Computed properties of PrAgO3 (R-3c)

This crystal was derived from LaCuO3 (R-3c) by replacing La by Pr, then replacing Cu by Ag.

Method
Structure relaxed by PBEsol in the program VASP. Also run on that structure: the hybrid HSE06 (VASP). Relaxed separately: the machine-learned potential SevenNet-0.

Computing times, on virtual CPUs of a shared Intel Xeon server
Method | k-points | One run
PBEsol (VASP) | 7×7×7 | 4.3 min on 8 CPUs
HSE06 (VASP) | 4×4×4 | 2.2 h on 16 CPUs
SevenNet-0 | n/a | under 1 s on 1 CPU
One run is the wall time to compute the 10-atom cell from scratch, at fixed geometry with those k-points, plus any analysis of its bands, orbitals and charges, which differs between methods.

A machine-learned potential finds that this structure, once disturbed, distorts and gains at least 50 meV per atom. Under PBEsol, the cell relaxed in another spin state than its last run found. The relaxed state has a net moment of 2.6 μB per cell, against 0.0, and lies 0.392 eV per cell lower. The last PBEsol run on this cell left a force of 0.65 eV/Å and a stress of 1.9 GPa, so it isn't at rest in the electronic state that this run found. That state may be a false one, with values that are far off. PBEsol: Without U the 4f levels lie too near the Fermi level. HSE06: An open 4f shell can settle in one of several states. The spins were started parallel, and another order may lie lower. A review of the runs doubts the band gap, spin moment per atom and formation energy from PBEsol (VASP), as the run may have ended in a false, metastable or unconverged electronic or spin state.

Structure
The crystal is trigonal (R-3c). Its primitive cell in JSON:
{"lattice_angstrom": [[2.9279, 4.3965, 1.6904], [0.0, 4.3965, -3.3808], [-2.9279, 4.3965, 1.6904]], "species": ["O", "O", "O", "O", "O", "O", "Ag", "Ag", "Pr", "Pr"], "fractional": [[0.6174, 0.8826, 0.25], [0.3826, 0.1174, 0.75], [0.25, 0.6174, 0.8826], [0.75, 0.3826, 0.1174], [0.8826, 0.25, 0.6174], [0.1174, 0.75, 0.3826], [0.0, 0.0, 0.0], [0.5, 0.5, 0.5], [0.25, 0.25, 0.25], [0.75, 0.75, 0.75]]}

Properties
Property | Method and value
Band gap (eV) | PBEsol gives 0.08, HSE06 gives 0.00
Formation energy (eV/atom) | PBEsol gives −1.730, SevenNet-0 gives −1.612
Spin moment per atom (μB) | PBEsol gives 0.00, HSE06 gives 0.36
Volume per atom (Å³) | PBEsol gives 13.06, SevenNet-0 gives 13.55

The PBEsol gap is so narrow that the bands may be crossed or inverted.

Stability
At 0 K, SevenNet-0 finds it unstable, with imaginary vibration at the zone centre (down to 94i cm⁻¹).